Relaxed structures: AcSbOSe2

Sheets with different numbers of (001) layers were taken from layered AcSbOSe2, stacked as in the bulk. Indices refer to the conventional cell of the ordered crystal (P4/nmm). Each sheet stands free in vacuum, and its atoms and in-plane lattice relaxed.

AcSbOSe2 (P4/nmm), relaxed in rVV10 (VASP):
{"group": "P4/nmm", "origin": 2, "cell": {"a": 4.222, "c": 14.755}, "sites": [["Ac", "2c", 0.25, 0.25, 0.9103], ["O", "2a", 0.25, 0.75, 0], ["Sb", "2c", 0.25, 0.25, 0.3732], ["Se", "2c", 0.25, 0.25, 0.1978], ["Se", "2c", 0.25, 0.25, 0.6053]]}

AcSbOSe2 (P4/nmm), relaxed in LDA (our DFT code):
{"group": "P4/nmm", "origin": 2, "cell": {"a": 4.095, "c": 14.261}, "sites": [["Ac", "2c", 0.25, 0.25, 0.9085], ["O", "2a", 0.25, 0.75, 0], ["Sb", "2c", 0.25, 0.25, 0.3765], ["Se", "2c", 0.25, 0.25, 0.1992], ["Se", "2c", 0.25, 0.25, 0.6056]]}

AcSbOSe2 (P4/nmm), relaxed in r2SCAN+rVV10 (our DFT code):
{"group": "P4/nmm", "origin": 2, "cell": {"a": 4.154, "c": 14.496}, "sites": [["Ac", "2c", 0.25, 0.25, 0.9092], ["O", "2a", 0.25, 0.75, 0], ["Sb", "2c", 0.25, 0.25, 0.3736], ["Se", "2c", 0.25, 0.25, 0.1993], ["Se", "2c", 0.25, 0.25, 0.6088]]}

A sheet of AcSbOSe2 (P4/nmm), 1 layer, unstable to distortion according to a learned potential, relaxed in r2SCAN+D3(BJ) (our DFT code):
10
Lattice="4.1441 0 0 0 4.1441 0 0 0 24.6134" pbc="T T F"
Se 0 2.072 6.583
Sb 2.072 0 6.905
Se 2.072 0 9.413
Ac 0 2.072 10.984
O 0 0 12.307
O 2.072 2.072 12.307
Ac 2.072 0 13.629
Se 0 2.072 15.2
Sb 0 2.072 17.708
Se 2.072 0 18.03

A sheet of AcSbOSe2 (P4/nmm), 1 layer, unstable to distortion according to a learned potential, relaxed in rVV10 (VASP):
10
Lattice="4.2037 0 0 0 4.2037 0 0 0 24.6134" pbc="T T F"
Se 0 2.102 6.389
Sb 2.102 0 6.807
Se 2.102 0 9.379
Ac 0 2.102 10.974
O 0 0 12.307
O 2.102 2.102 12.307
Ac 2.102 0 13.639
Se 0 2.102 15.235
Sb 0 2.102 17.806
Se 2.102 0 18.224

A sheet of AcSbOSe2 (P4/nmm), 1 layer, unstable to distortion according to a learned potential, relaxed in LDA (our DFT code):
10
Lattice="4.08 0 0 0 4.08 0 0 0 24.6134" pbc="T T F"
Se 0 2.04 6.634
Sb 2.04 0 6.971
Se 2.04 0 9.473
Ac 0 2.04 10.994
O 0 0 12.307
O 2.04 2.04 12.307
Ac 2.04 0 13.619
Se 0 2.04 15.14
Sb 0 2.04 17.642
Se 2.04 0 17.979

A sheet of AcSbOSe2 (P4/nmm), 1 layer, unstable to distortion according to a learned potential, relaxed in r2SCAN+rVV10 (our DFT code):
10
Lattice="4.145 0 0 0 4.145 0 0 0 24.6134" pbc="T T F"
Se 0 2.072 6.606
Sb 2.072 0 6.917
Se 2.072 0 9.425
Ac 0 2.072 10.986
O 0 0 12.307
O 2.072 2.072 12.307
Ac 2.072 0 13.628
Se 0 2.072 15.188
Sb 0 2.072 17.696
Se 2.072 0 18.007

A sheet of AcSbOSe2 (P4/nmm), 2 layers, relaxed in r2SCAN+D3(BJ) (our DFT code):
20
Lattice="4.1476 0 0 0 4.1476 0 0 0 39.3375" pbc="T T F"
Se 0 2.074 6.689
Sb 2.074 0 7.009
Se 2.074 0 9.516
Ac 0 2.074 11.085
O 0 0 12.404
O 2.074 2.074 12.404
Ac 2.074 0 13.725
Se 0 2.074 15.308
Sb 0 2.074 17.834
Se 2.074 0 18.096
Se 0 2.074 21.241
Sb 2.074 0 21.504
Se 2.074 0 24.03
Ac 0 2.074 25.613
O 0 0 26.933
O 2.074 2.074 26.933
Ac 2.074 0 28.253
Se 0 2.074 29.822
Sb 0 2.074 32.328
Se 2.074 0 32.649

A sheet of AcSbOSe2 (P4/nmm), 2 layers, relaxed in rVV10 (VASP):
20
Lattice="4.2124 0 0 0 4.2124 0 0 0 39.3375" pbc="T T F"
Se 0 2.106 6.368
Sb 2.106 0 6.792
Se 2.106 0 9.359
Ac 0 2.106 10.958
O 0 0 12.28
O 2.106 2.106 12.28
Ac 2.106 0 13.615
Se 0 2.106 15.208
Sb 0 2.106 17.801
Se 2.106 0 18.113
Se 0 2.106 21.225
Sb 2.106 0 21.537
Se 2.106 0 24.13
Ac 0 2.106 25.723
O 0 0 27.057
O 2.106 2.106 27.057
Ac 2.106 0 28.379
Se 0 2.106 29.979
Sb 0 2.106 32.545
Se 2.106 0 32.969

A sheet of AcSbOSe2 (P4/nmm), 2 layers, relaxed in LDA (our DFT code):
20
Lattice="4.0863 0 0 0 4.0863 0 0 0 39.3375" pbc="T T F"
Se 0 2.043 6.846
Sb 2.043 0 7.203
Se 2.043 0 9.7
Ac 0 2.043 11.231
O 0 0 12.531
O 2.043 2.043 12.531
Ac 2.043 0 13.848
Se 0 2.043 15.378
Sb 0 2.043 17.911
Se 2.043 0 18.159
Se 0 2.043 21.179
Sb 2.043 0 21.426
Se 2.043 0 23.96
Ac 0 2.043 25.489
O 0 0 26.806
O 2.043 2.043 26.806
Ac 2.043 0 28.107
Se 0 2.043 29.637
Sb 0 2.043 32.134
Se 2.043 0 32.491

A sheet of AcSbOSe2 (P4/nmm), 2 layers, relaxed in r2SCAN+rVV10 (our DFT code):
20
Lattice="4.1488 0 0 0 4.1488 0 0 0 39.3375" pbc="T T F"
Se 0 2.074 6.71
Sb 2.074 0 7.024
Se 2.074 0 9.53
Ac 0 2.074 11.09
O 0 0 12.408
O 2.074 2.074 12.408
Ac 2.074 0 13.727
Se 0 2.074 15.304
Sb 0 2.074 17.832
Se 2.074 0 18.093
Se 0 2.074 21.244
Sb 2.074 0 21.505
Se 2.074 0 24.034
Ac 0 2.074 25.61
O 0 0 26.93
O 2.074 2.074 26.93
Ac 2.074 0 28.247
Se 0 2.074 29.807
Sb 0 2.074 32.314
Se 2.074 0 32.627
